Relaxed structures: In2MnZr2S6

In In2MnZr2S6, one In atom in 6 was replaced by Zn, Cd or Pb. All runs used one cell of 33 atoms, in which the atoms and the lattice relaxed.

In2MnZr2S6 (C2/m), spin-polarized, not the ground state, relaxed in r2SCAN:
{"group": "C2/m", "cell": {"a": 6.409, "b": 11.139, "c": 7.728, "beta": 105.69}, "sites": [["In", "4h", 0, 0.1643, 0.5], ["Mn", "2a", 0, 0, 0], ["S", "4i", 0.2296, 0.5, 0.1916], ["S", "8j", 0.2338, 0.1708, 0.1969], ["Zr", "4g", 0, 0.3334, 0]]}

In2MnZr2S6 (C2/m), spin-polarized, not the ground state, relaxed in HISS:
{"group": "C2/m", "cell": {"a": 6.424, "b": 11.178, "c": 7.784, "beta": 105.33}, "sites": [["In", "4h", 0, 0.1623, 0.5], ["Mn", "2a", 0, 0, 0], ["S", "4i", 0.2229, 0.5, 0.188], ["S", "8j", 0.2339, 0.1734, 0.1937], ["Zr", "4g", 0, 0.3334, 0]]}

Zn substituting for In in In2MnZr2S6 (C2/m), 1 in 6, spin-polarized, not the ground state, relaxed in r2SCAN:
33
Lattice="-1.091 -5.5985 -7.3012 -1.091 5.5985 -7.3012 9.5745 -5.5985 0.021" pbc="T T T"
Zr 0.993 -1.898 -14.525
In 6.485 -3.775 -10.95
Zn -0.041 -3.108 -10.948
In 3.291 -1.809 -10.928
S 0.935 -2.115 -9.046
S 7.362 -9.264 -8.88
S 4.257 -3.694 -8.8
S 4.169 -7.533 -8.716
S 0.992 -5.715 -8.717
S 7.429 -5.577 -8.682
S 4.184 0.003 -8.665
S 7.465 -1.953 -8.646
S 1.026 1.866 -8.639
Zr 2.105 -3.806 -7.409
Zr -1.075 -1.898 -7.371
Zr 5.292 -9.322 -7.287
Mn 5.292 -5.626 -7.287
Zr 5.292 -1.868 -7.287
Zr 8.479 -3.806 -7.166
Mn 2.176 0.127 -7.127
S -0.016 -3.732 -5.956
S 6.415 -7.533 -5.859
S 3.155 -5.577 -5.893
S 3.119 -1.953 -5.928
S 0.017 -0.117 -5.879
S 6.4 0.003 -5.909
S 6.327 -3.694 -5.775
S 3.222 1.933 -5.694
S 0.074 3.484 -5.549
In 4.099 -3.775 -3.625
In 1.05 -1.759 -3.647
In 7.293 -1.809 -3.647
Mn 9.499 -5.471 -0.146

Zn substituting for In in In2MnZr2S6 (C2/m), 1 in 6, spin-polarized, not the ground state, relaxed in PBEsol:
33
Lattice="-1.0553 -5.4653 -7.1207 -1.0553 5.4653 -7.1207 9.3241 -5.4653 0.0112" pbc="T T T"
Zr 0.963 -1.836 -14.18
In 6.295 -3.636 -10.68
Zn -0.029 -3.118 -10.679
In 3.199 -1.778 -10.664
S 0.955 -2.042 -8.864
S 7.214 -9.072 -8.727
S 0.91 -5.567 -8.554
S 4.173 -3.633 -8.63
S 4.086 -7.323 -8.543
S 7.191 -5.455 -8.534
S 7.295 -1.875 -8.487
S 4.031 0.006 -8.512
S 1.018 1.802 -8.493
Mn 8.187 -10.776 -7.251
Zr 2.068 -3.726 -7.212
Zr -1.021 -1.836 -7.178
Mn 5.161 -5.492 -7.113
Zr 5.161 -1.822 -7.113
Zr 5.161 1.82 -7.113
Zr 8.253 -3.726 -7.014
Mn 2.135 0.155 -6.976
S 6.236 -7.323 -5.683
S 3.131 -5.455 -5.693
S -0.02 -3.663 -5.745
S 3.026 -1.875 -5.74
S 0.088 -0.102 -5.683
S 6.29 0.007 -5.714
S 6.148 -3.633 -5.596
S 3.107 1.858 -5.499
S 0.043 3.424 -5.374
In 1.026 -1.806 -3.558
In 7.122 -1.778 -3.563
In 4.027 -3.636 -3.546

Zn substituting for In in In2MnZr2S6 (C2/m), 1 in 6, spin-polarized, not the ground state, relaxed in HSE06:
33
Lattice="-1.0674 -5.5901 -7.4117 -1.0674 5.5901 -7.4117 9.5974 -5.5901 -0.013" pbc="T T T"
In 6.536 -3.774 -11.146
Zn -0.002 -3.085 -11.12
In 3.302 -1.863 -11.131
S 0.971 -2.058 -9.079
S 7.411 -9.268 -8.948
S 4.209 -7.541 -8.851
S 4.269 -3.679 -8.909
S 1.054 -5.675 -8.821
S 7.487 -5.579 -8.827
S 7.485 -1.95 -8.804
S 4.269 -0.012 -8.831
S 1.029 1.901 -8.8
Zr 2.138 -3.78 -7.5
Zr -1.064 -1.899 -7.457
Mn 5.331 -5.613 -7.42
Zr 5.331 -1.871 -7.42
Mn 2.164 0.057 -7.355
Zr 5.331 1.852 -7.42
Zr 2.129 3.691 -7.371
Zr 8.523 -3.78 -7.341
S 6.453 -7.541 -5.989
S 3.175 -5.579 -6.014
S 0.035 -3.689 -6.028
S 3.176 -1.95 -6.036
S 0.011 -0.085 -6.007
S 6.393 -0.012 -6.01
S 6.393 -3.679 -5.932
S 3.251 1.912 -5.893
S 0.093 3.532 -5.748
In 4.125 -3.774 -3.695
In 7.359 -1.863 -3.71
In 1.066 -1.664 -3.708
Mn 9.565 -5.533 -0.074

Cd substituting for In in In2MnZr2S6 (C2/m), 1 in 6, spin-polarized, not the ground state, relaxed in r2SCAN:
33
Lattice="-1.0857 -5.5635 -7.3456 -1.0857 5.5635 -7.3456 9.5914 -5.5635 0.0122" pbc="T T T"
In 6.35 -7.408 -10.996
In 6.41 -3.744 -11.012
Cd -0.03 -3.549 -11.016
In 3.182 -1.845 -11.025
S 0.995 -1.953 -8.897
S 7.439 -9.234 -8.824
S 4.222 -7.472 -8.795
S 1.013 -5.574 -8.781
S 4.237 -3.665 -8.817
S 7.445 -1.901 -8.767
S 4.233 -0.002 -8.76
S 1.021 1.892 -8.791
S 7.443 -5.559 -8.74
Zr 2.115 -3.719 -7.367
Mn -1.078 -5.561 -7.348
Mn 5.309 -5.567 -7.337
Zr 8.502 -3.719 -7.308
Zr -1.08 -1.858 -7.336
Zr 5.309 -1.854 -7.337
Mn 2.104 0.003 -7.339
Zr 5.309 1.843 -7.337
S 6.395 -7.472 -5.879
S 3.174 -5.559 -5.935
S 0.005 -3.672 -5.896
S 6.38 -3.665 -5.857
S 3.172 -1.901 -5.908
S 0.013 -0.01 -5.906
S 6.384 -0.002 -5.915
S 3.178 1.893 -5.851
S 0.03 3.611 -5.79
In 4.207 -3.744 -3.663
In 1.056 -1.752 -3.671
Zr 3.191 -1.858 -0.006

Cd substituting for In in In2MnZr2S6 (C2/m), 1 in 6, spin-polarized, not the ground state, relaxed in PBEsol:
33
Lattice="-1.0329 -5.4327 -7.1463 -1.0329 5.4327 -7.1463 9.3454 -5.4327 -0.0207" pbc="T T T"
In 3.136 -1.805 -10.75
In 6.225 -7.238 -10.716
Cd 0.008 -3.552 -10.723
In 6.27 -3.618 -10.741
S 7.3 -9.039 -8.67
S 4.173 -3.602 -8.656
S 1.006 -1.88 -8.74
S 4.153 -7.261 -8.618
S 0.945 -5.436 -8.624
S 7.23 -5.42 -8.577
S 7.298 -1.827 -8.605
S 4.093 0.003 -8.589
S 1.034 1.812 -8.598
Mn 5.197 -5.426 -7.16
Zr 2.092 -3.626 -7.188
Zr 5.197 -1.804 -7.16
Mn 2.07 0.005 -7.151
Zr 5.197 1.801 -7.16
Mn -1.021 -5.428 -7.148
Zr 8.303 -3.626 -7.132
Zr -1.012 -1.794 -7.133
S 6.242 -7.261 -5.703
S 3.164 -5.42 -5.743
S 0.016 -3.621 -5.701
S 6.221 -3.602 -5.664
S 3.096 -1.827 -5.715
S 0.104 -0.003 -5.676
S 6.302 0.003 -5.731
S 3.095 1.826 -5.65
S 0.043 3.552 -5.559
In 4.125 -3.618 -3.579
In 1.041 -1.83 -3.577
Zr 3.094 -1.794 -0.02

Pb substituting for In in In2MnZr2S6 (C2/m), 1 in 6, spin-polarized, not the ground state, relaxed in r2SCAN:
33
Lattice="-1.0963 -5.5631 -7.3441 -1.0963 5.5631 -7.3441 9.5927 -5.5631 0.0247" pbc="T T T"
Zr 0.995 -1.855 -14.66
In 6.221 -7.298 -11.001
In 6.391 -3.741 -11
In 3.28 -1.735 -10.998
S 7.414 -9.221 -8.857
S 1.006 -1.925 -8.918
S 4.198 -7.462 -8.776
S 0.996 -5.6 -8.801
S 4.242 -3.657 -8.836
S 7.434 -5.542 -8.726
S 7.448 -1.9 -8.744
S 4.225 0.017 -8.748
S 1.019 1.875 -8.744
Zr 2.124 -3.718 -7.389
Zr -1.086 -1.855 -7.364
Zr 5.299 -9.261 -7.328
Mn 5.299 -5.553 -7.328
Zr 8.474 -3.718 -7.266
Zr 5.299 -1.853 -7.328
Mn 2.125 0.022 -7.318
S 6.4 -7.462 -5.879
S 3.164 -5.542 -5.929
S -0.014 -3.689 -5.936
S 3.149 -1.9 -5.912
S 0.009 -0.037 -5.879
S 6.373 0.017 -5.907
S 6.356 -3.657 -5.819
S 3.184 1.905 -5.798
S -0.001 3.638 -5.762
In 4.207 -3.741 -3.655
In 1.051 -1.991 -3.668
Pb 1.051 1.844 -3.668
Mn 9.569 -5.541 0.007

Pb substituting for In in In2MnZr2S6 (C2/m), 1 in 6, spin-polarized, not the ground state, relaxed in PBEsol:
33
Lattice="-1.0443 -5.434 -7.2258 -1.0443 5.434 -7.2258 9.3652 -5.434 -0.0096" pbc="T T T"
Zr 1.02 -1.81 -14.431
In 6.272 -3.612 -10.854
In 3.23 -1.744 -10.851
In 6.125 -7.178 -10.839
S 7.27 -9.044 -8.768
S 1.04 -1.829 -8.783
S 4.138 -7.25 -8.68
S 0.961 -5.471 -8.693
S 7.239 -5.419 -8.665
S 4.178 -3.605 -8.734
S 7.305 -1.826 -8.675
S 4.11 0.017 -8.668
S 1.039 1.799 -8.647
Zr 2.099 -3.635 -7.269
Zr -1.031 -1.81 -7.25
Zr 5.199 -9.047 -7.232
Mn 5.199 -5.415 -7.232
Zr 8.299 -3.635 -7.195
Zr 5.199 -1.803 -7.232
Mn 2.105 0.009 -7.22
S 6.26 -7.25 -5.785
S 3.16 -5.419 -5.799
S -0.005 -3.635 -5.808
S 3.093 -1.826 -5.789
S 0.072 -0.037 -5.762
S 6.289 0.017 -5.796
S 6.22 -3.605 -5.73
S 3.129 1.824 -5.697
S -0.007 3.605 -5.672
In 4.126 -3.612 -3.61
In 1.039 -1.955 -3.615
Pb 1.039 1.81 -3.615
Mn 9.338 -5.425 -0.018

Pb substituting for In in In2MnZr2S6 (C2/m), 1 in 6, spin-polarized, not the ground state, relaxed in HSE06:
33
Lattice="-1.102 -5.5731 -7.3953 -1.102 5.5731 -7.3953 9.5988 -5.5731 0.0315" pbc="T T T"
Zr 0.996 -1.864 -14.761
In 6.224 -7.293 -11.075
In 6.386 -3.76 -11.071
In 3.269 -1.72 -11.069
S 0.979 -1.962 -8.976
S 7.411 -9.217 -8.901
S 4.231 -3.643 -8.877
S 4.189 -7.496 -8.829
S 1.005 -5.608 -8.846
S 7.455 -5.551 -8.758
S 7.442 -1.924 -8.779
S 4.242 0.018 -8.788
S 1.006 1.896 -8.792
Mn 8.473 -11.118 -7.383
Zr 5.297 -9.269 -7.374
Mn 5.297 -5.566 -7.374
Zr 2.112 -3.724 -7.446
Zr -1.102 -1.864 -7.414
Zr 5.297 -1.854 -7.374
Mn 2.122 0.028 -7.366
Zr 8.482 -3.724 -7.303
S 3.139 -5.551 -5.99
S -0.011 -3.677 -5.988
S 3.153 -1.924 -5.97
S 6.353 0.018 -5.961
S 6.405 -7.496 -5.92
S 6.363 -3.643 -5.871
S -0.009 -0.035 -5.934
S 3.183 1.929 -5.848
S 0.016 3.611 -5.805
In 4.208 -3.76 -3.678
In 1.049 -1.982 -3.692
Pb 1.049 1.837 -3.692
